Relaxed structures: MnAlSi

In MnAlSi, one Al atom in 8 was replaced by Ga, In or Pb. All runs used one cell of 24 atoms, in which the atoms and the lattice relaxed.

MnAlSi (P4/nmm), spin-polarized, relaxed in r2SCAN:
{"group": "P4/nmm", "origin": 2, "cell": {"a": 3.781, "c": 5.846}, "sites": [["Al", "2c", 0.25, 0.25, 0.3108], ["Mn", "2a", 0.25, 0.75, 0], ["Si", "2c", 0.25, 0.25, 0.7336]]}

MnAlSi (P4/nmm), spin-polarized, relaxed in HSE06 (doubtful):
{"group": "P4/nmm", "origin": 2, "cell": {"a": 3.931, "c": 5.932}, "sites": [["Al", "2c", 0.25, 0.25, 0.3137], ["Mn", "2a", 0.25, 0.75, 0], ["Si", "2c", 0.25, 0.25, 0.7286]]}

Ga substituting for Al in MnAlSi (P4/nmm), 1 in 8, spin-polarized, relaxed in r2SCAN:
{"group": "I4mm", "cell": {"a": 7.574, "c": 11.668}, "sites": [["Al", "2a", 0, 0, 0.6547], ["Al", "4b", 0, 0.5, 0.1553], ["Al", "8c", 0.2484, 0.2484, 0.8449], ["Ga", "2a", 0, 0, 0.1571], ["Mn", "8d", 0, 0.2497, 0.4991], ["Mn", "8d", 0, 0.25, 0.0005], ["Si", "2a", 0, 0, 0.366], ["Si", "2a", 0, 0, 0.8667], ["Si", "4b", 0, 0.5, 0.3668], ["Si", "8c", 0.2487, 0.2487, 0.6334]]}

Ga substituting for Al in MnAlSi (P4/nmm), 1 in 8, spin-polarized, relaxed in PBEsol:
{"group": "I4mm", "cell": {"a": 7.587, "c": 11.377}, "sites": [["Al", "2a", 0, 0, 0.6518], ["Al", "4b", 0, 0.5, 0.1525], ["Al", "8c", 0.2488, 0.2488, 0.8472], ["Ga", "2a", 0, 0, 0.1564], ["Mn", "8d", 0, 0.2481, 0.0006], ["Mn", "8d", 0, 0.2492, 0.499], ["Si", "2a", 0, 0, 0.3712], ["Si", "2a", 0, 0, 0.8703], ["Si", "4b", 0, 0.5, 0.3726], ["Si", "8c", 0.2486, 0.2486, 0.6281]]}

Ga substituting for Al in MnAlSi (P4/nmm), 1 in 8, spin-polarized, relaxed in HSE06 (doubtful):
{"group": "I4mm", "cell": {"a": 7.883, "c": 11.839}, "sites": [["Al", "2a", 0, 0, 0.6559], ["Al", "4b", 0, 0.5, 0.1568], ["Al", "8c", 0.2495, 0.2495, 0.8434], ["Ga", "2a", 0, 0, 0.1575], ["Mn", "8d", 0, 0.2498, 0.0011], ["Mn", "8d", 0, 0.25, 0.4989], ["Si", "2a", 0, 0, 0.3633], ["Si", "2a", 0, 0, 0.8641], ["Si", "4b", 0, 0.5, 0.3646], ["Si", "8c", 0.2476, 0.2476, 0.6357]]}

In substituting for Al in MnAlSi (P4/nmm), 1 in 8, spin-polarized, relaxed in r2SCAN:
{"group": "I4mm", "cell": {"a": 7.616, "c": 11.775}, "sites": [["Al", "2a", 0, 0, 0.655], ["Al", "4b", 0, 0.5, 0.1544], ["Al", "8c", 0.2486, 0.2486, 0.8442], ["In", "2a", 0, 0, 0.1647], ["Mn", "8d", 0, 0.2519, 0.4997], ["Mn", "8d", 0, 0.2524, 0.9981], ["Si", "2a", 0, 0, 0.3781], ["Si", "2a", 0, 0, 0.8667], ["Si", "4b", 0, 0.5, 0.3649], ["Si", "8c", 0.2455, 0.2455, 0.6321]]}

In substituting for Al in MnAlSi (P4/nmm), 1 in 8, spin-polarized, relaxed in PBEsol:
{"group": "I4mm", "cell": {"a": 7.635, "c": 11.444}, "sites": [["Al", "2a", 0, 0, 0.6473], ["Al", "4b", 0, 0.5, 0.1523], ["Al", "8c", 0.2497, 0.2497, 0.3468], ["In", "2a", 0, 0, 0.1671], ["Mn", "8d", 0, 0.2504, 0.9979], ["Mn", "8d", 0, 0.2561, 0.4999], ["Si", "2a", 0, 0, 0.3897], ["Si", "2a", 0, 0, 0.8683], ["Si", "4b", 0, 0.5, 0.3704], ["Si", "8c", 0.2462, 0.2462, 0.626]]}

In substituting for Al in MnAlSi (P4/nmm), 1 in 8, spin-polarized, relaxed in HSE06 (doubtful):
{"group": "I4mm", "cell": {"a": 7.932, "c": 11.936}, "sites": [["Al", "2a", 0, 0, 0.6556], ["Al", "4b", 0, 0.5, 0.1559], ["Al", "8c", 0.2499, 0.2499, 0.8429], ["In", "2a", 0, 0, 0.1641], ["Mn", "8d", 0, 0.2522, 0.9981], ["Mn", "8d", 0, 0.2528, 0.4998], ["Si", "2a", 0, 0, 0.3762], ["Si", "2a", 0, 0, 0.8636], ["Si", "4b", 0, 0.5, 0.3626], ["Si", "8c", 0.2451, 0.2451, 0.635]]}

Pb substituting for Al in MnAlSi (P4/nmm), 1 in 8, spin-polarized, relaxed in r2SCAN:
{"group": "I4mm", "cell": {"a": 7.684, "c": 11.774}, "sites": [["Al", "2a", 0, 0, 0.6533], ["Al", "4b", 0, 0.5, 0.154], ["Al", "8c", 0.2465, 0.2465, 0.8445], ["Mn", "8d", 0, 0.2527, 0.9977], ["Mn", "8d", 0, 0.2536, 0.499], ["Pb", "2a", 0, 0, 0.1669], ["Si", "2a", 0, 0, 0.3852], ["Si", "2a", 0, 0, 0.8649], ["Si", "4b", 0, 0.5, 0.3638], ["Si", "8c", 0.2419, 0.2419, 0.6324]]}

Pb substituting for Al in MnAlSi (P4/nmm), 1 in 8, spin-polarized, relaxed in PBEsol:
{"group": "I4mm", "cell": {"a": 7.704, "c": 11.365}, "sites": [["Al", "2a", 0, 0, 0.6447], ["Al", "4b", 0, 0.5, 0.1508], ["Al", "8c", 0.249, 0.249, 0.848], ["Mn", "8d", 0, 0.2494, 0.9978], ["Mn", "8d", 0, 0.2572, 0.4989], ["Pb", "2a", 0, 0, 0.1702], ["Si", "2a", 0, 0, 0.3995], ["Si", "2a", 0, 0, 0.867], ["Si", "4b", 0, 0.5, 0.3712], ["Si", "8c", 0.2429, 0.2429, 0.6239]]}

Pb substituting for Al in MnAlSi (P4/nmm), 1 in 8, spin-polarized, relaxed in HSE06 (doubtful):
{"group": "I4mm", "cell": {"a": 7.951, "c": 11.98}, "sites": [["Al", "2a", 0, 0, 0.6534], ["Al", "4b", 0, 0.5, 0.1555], ["Al", "8c", 0.2494, 0.2494, 0.3431], ["Mn", "8d", 0, 0.2537, 0.9971], ["Mn", "8d", 0, 0.2553, 0.4996], ["Pb", "2a", 0, 0, 0.167], ["Si", "2a", 0, 0, 0.3846], ["Si", "2a", 0, 0, 0.8622], ["Si", "4b", 0, 0.5, 0.3615], ["Si", "8c", 0.2414, 0.2414, 0.635]]}
